Relaxed structures: La6IrTe2

In La6IrTe2, one Te atom in 6 was replaced by P, Cl or Se. All runs used one cell of 27 atoms, in which the atoms and the lattice relaxed.

La6IrTe2 (P31m), relaxed in r2SCAN:
{"group": "P31m", "cell": {"a": 8.851, "c": 4.098}, "sites": [["Ir", "1a", 0, 0, 0.9998], ["La", "3c", 0, 0.4114, 0], ["La", "3c", 0, 0.761, 0.4998], ["Te", "2b", "1/3", "2/3", 0.5004]]}

La6IrTe2 (P31m), relaxed in PBEsol:
{"group": "P31m", "cell": {"a": 8.708, "c": 4.001}, "sites": [["Ir", "1a", 0, 0, 0.9995], ["La", "3c", 0, 0.2425, 0.4999], ["La", "3c", 0, 0.5871, 0.0003], ["Te", "2b", "1/3", "2/3", 0.4998]]}

La6IrTe2 (P31m), relaxed in HSE06:
{"group": "P31m", "cell": {"a": 8.849, "c": 4.075}, "sites": [["Ir", "1a", 0, 0, 0.9992], ["La", "3c", 0, 0.4125, 0.0002], ["La", "3c", 0, 0.7606, 0.4996], ["Te", "2b", "1/3", "2/3", 0.5007]]}

P substituting for Te in La6IrTe2 (P31m), 1 in 6, relaxed in r2SCAN:
{"group": "R3", "cell": {"a": 15.178, "c": 12.291}, "sites": [["Ir", "9b", 0.0004, 0.6655, 0.3334], ["La", "9b", 0.0768, 0.8309, 0.4992], ["La", "9b", 0.0781, 0.5852, 0.8332], ["La", "9b", 0.079, 0.8248, 0.8346], ["La", "9b", 0.1883, 0.055, 0.3396], ["La", "9b", 0.1886, 0.0553, 0.6599], ["La", "9b", 0.197, 0.4685, 0.6669], ["P", "3a", 0, 0, 0.4999], ["Te", "3a", 0, 0, 0.1644], ["Te", "3a", 0, 0, 0.8357], ["Te", "9b", 0.0009, 0.3343, 0.5]]}

P substituting for Te in La6IrTe2 (P31m), 1 in 6, relaxed in PBEsol:
{"group": "R3", "cell": {"a": 14.933, "c": 11.999}, "sites": [["Ir", "9b", 0.0013, 0.6669, 0.0003], ["La", "9b", 0.0782, 0.8335, 0.1661], ["La", "9b", 0.0795, 0.5844, 0.4996], ["La", "9b", 0.08, 0.8272, 0.5014], ["La", "9b", 0.1883, 0.0544, 0.0056], ["La", "9b", 0.1886, 0.0547, 0.327], ["La", "9b", 0.1962, 0.4692, 0.3335], ["P", "3a", 0, 0, 0.1664], ["Te", "3a", 0, 0, 0.5022], ["Te", "3a", 0, 0, 0.831], ["Te", "9b", 0, 0.3324, 0.4999]]}

P substituting for Te in La6IrTe2 (P31m), 1 in 6, relaxed in HSE06:
{"group": "R3", "cell": {"a": 15.173, "c": 12.228}, "sites": [["Ir", "9b", 0.0002, 0.6651, 0.3332], ["La", "9b", 0.077, 0.8302, 0.4993], ["La", "9b", 0.0784, 0.585, 0.8325], ["La", "9b", 0.0793, 0.5869, 0.5015], ["La", "9b", 0.188, 0.0544, 0.3393], ["La", "9b", 0.1885, 0.0549, 0.6606], ["La", "9b", 0.1966, 0.4686, 0.6668], ["P", "3a", 0, 0, 0.4999], ["Te", "3a", 0, 0, 0.1641], ["Te", "3a", 0, 0, 0.8362], ["Te", "9b", 0.0007, 0.3335, 0.5001]]}

Cl substituting for Te in La6IrTe2 (P31m), 1 in 6, relaxed in r2SCAN:
{"group": "R3", "cell": {"a": 15.313, "c": 12.16}, "sites": [["Cl", "3a", 0, 0, 0.1665], ["Ir", "9b", 0.003, 0.6683, 0.3332], ["La", "9b", 0.079, 0.5864, 0.8321], ["La", "9b", 0.0793, 0.5867, 0.5025], ["La", "9b", 0.0803, 0.5863, 0.1653], ["La", "9b", 0.1945, 0.0572, 0.0037], ["La", "9b", 0.1949, 0.0575, 0.3301], ["La", "9b", 0.1964, 0.0598, 0.6663], ["Te", "3a", 0, 0, 0.4968], ["Te", "3a", 0, 0, 0.8367], ["Te", "9b", 0.0004, 0.3344, 0.1668]]}

Cl substituting for Te in La6IrTe2 (P31m), 1 in 6, relaxed in PBEsol:
{"group": "R3", "cell": {"a": 15.051, "c": 11.879}, "sites": [["Cl", "3a", 0, 0, 0.1666], ["Ir", "9b", 0.0017, 0.6678, 0.3333], ["La", "9b", 0.0806, 0.5854, 0.5018], ["La", "9b", 0.0809, 0.5855, 0.8322], ["La", "9b", 0.0813, 0.8292, 0.4993], ["La", "9b", 0.1938, 0.0563, 0.0036], ["La", "9b", 0.194, 0.0564, 0.33], ["La", "9b", 0.196, 0.0587, 0.6663], ["Te", "3a", 0, 0, 0.4976], ["Te", "3a", 0, 0, 0.8359], ["Te", "9b", 0.0005, 0.3344, 0.1668]]}

Cl substituting for Te in La6IrTe2 (P31m), 1 in 6, relaxed in HSE06:
{"group": "R3", "cell": {"a": 15.319, "c": 12.109}, "sites": [["Cl", "3a", 0, 0, 0.4997], ["Ir", "9b", 0.0021, 0.6682, 0.6664], ["La", "9b", 0.0779, 0.586, 0.1659], ["La", "9b", 0.0795, 0.5866, 0.8345], ["La", "9b", 0.0803, 0.5861, 0.4993], ["La", "9b", 0.1949, 0.0568, 0.3358], ["La", "9b", 0.1954, 0.4712, 0.3316], ["La", "9b", 0.1959, 0.4705, 0.6663], ["Te", "3a", 0, 0, 0.17], ["Te", "3a", 0, 0, 0.8304], ["Te", "9b", 0.0003, 0.3339, 0.5002]]}

Se substituting for Te in La6IrTe2 (P31m), 1 in 6, relaxed in r2SCAN:
{"group": "R3", "cell": {"a": 15.256, "c": 12.237}, "sites": [["Ir", "9b", 0.0017, 0.668, 0.3333], ["La", "9b", 0.0785, 0.828, 0.166], ["La", "9b", 0.0789, 0.586, 0.5009], ["La", "9b", 0.0797, 0.8261, 0.4998], ["La", "9b", 0.1921, 0.0564, 0.0042], ["La", "9b", 0.1923, 0.0567, 0.329], ["La", "9b", 0.1967, 0.4695, 0.3333], ["Se", "3a", 0, 0, 0.1667], ["Te", "3a", 0, 0, 0.5], ["Te", "3a", 0, 0, 0.8335], ["Te", "9b", 0.0002, 0.3327, 0.5001]]}

Se substituting for Te in La6IrTe2 (P31m), 1 in 6, relaxed in PBEsol:
{"group": "R3", "cell": {"a": 15.005, "c": 11.96}, "sites": [["Ir", "9b", 0.0005, 0.6661, 0.3335], ["La", "9b", 0.0795, 0.8306, 0.4994], ["La", "9b", 0.0802, 0.5851, 0.8339], ["La", "9b", 0.0806, 0.8281, 0.8337], ["La", "9b", 0.1917, 0.0556, 0.337], ["La", "9b", 0.1919, 0.0558, 0.6626], ["La", "9b", 0.196, 0.47, 0.6666], ["Se", "3a", 0, 0, 0.4999], ["Te", "3a", 0, 0, 0.1664], ["Te", "3a", 0, 0, 0.8336], ["Te", "9b", 0.0002, 0.3327, 0.8333]]}

Se substituting for Te in La6IrTe2 (P31m), 1 in 6, relaxed in HSE06:
{"group": "R3", "cell": {"a": 15.252, "c": 12.176}, "sites": [["Ir", "9b", 0.0016, 0.6682, 0.6664], ["La", "9b", 0.0785, 0.8277, 0.4995], ["La", "9b", 0.079, 0.5858, 0.8335], ["La", "9b", 0.0798, 0.5866, 0.5001], ["La", "9b", 0.1919, 0.0557, 0.337], ["La", "9b", 0.1923, 0.0563, 0.6631], ["La", "9b", 0.1962, 0.4697, 0.6667], ["Se", "3a", 0, 0, 0.5001], ["Te", "3a", 0, 0, 0.1667], ["Te", "3a", 0, 0, 0.8337], ["Te", "9b", 0.0005, 0.3337, 0.5002]]}
